Relaxed structures: TaNbB2

Shear strain was applied to TaNbB2 between [001] and [100]. The strain is the decrease of the right angle between them, in hundredths of a radian. Indices refer to the conventional cell of the ordered crystal (Amm2). Only the atoms relaxed in the strained cells.

TaNbB2 (Amm2), +0.75% shear strain between [001] and [100], relaxed in PBEsol (GPAW):
{"group": "Cm", "cell": {"a": 8.664, "b": 3.27, "c": 3.147, "beta": 90.43}, "sites": [["B", "2a", 0.0593, 0.5, 0.4997], ["B", "2a", 0.4406, 0, 0.0003], ["Nb", "2a", 0.3545, 0.5, 0.4997], ["Ta", "2a", 0.1456, 0, 0.0003]]}

TaNbB2 (Amm2), +1.5% shear strain between [001] and [100], relaxed in PBEsol (GPAW):
{"group": "Cm", "cell": {"a": 8.665, "b": 3.27, "c": 3.147, "beta": 90.86}, "sites": [["B", "2a", 0.0594, 0.5, 0.4994], ["B", "2a", 0.4406, 0, 0.0005], ["Nb", "2a", 0.3545, 0.5, 0.4994], ["Ta", "2a", 0.1456, 0, 0.0006]]}

TaNbB2 (Amm2), +2.25% shear strain between [001] and [100], relaxed in PBEsol (GPAW):
{"group": "Cm", "cell": {"a": 8.665, "b": 3.27, "c": 3.147, "beta": 91.29}, "sites": [["B", "2a", 0.0594, 0.5, 0.4991], ["B", "2a", 0.4405, 0, 0.0008], ["Nb", "2a", 0.3545, 0.5, 0.4991], ["Ta", "2a", 0.1456, 0, 0.001]]}
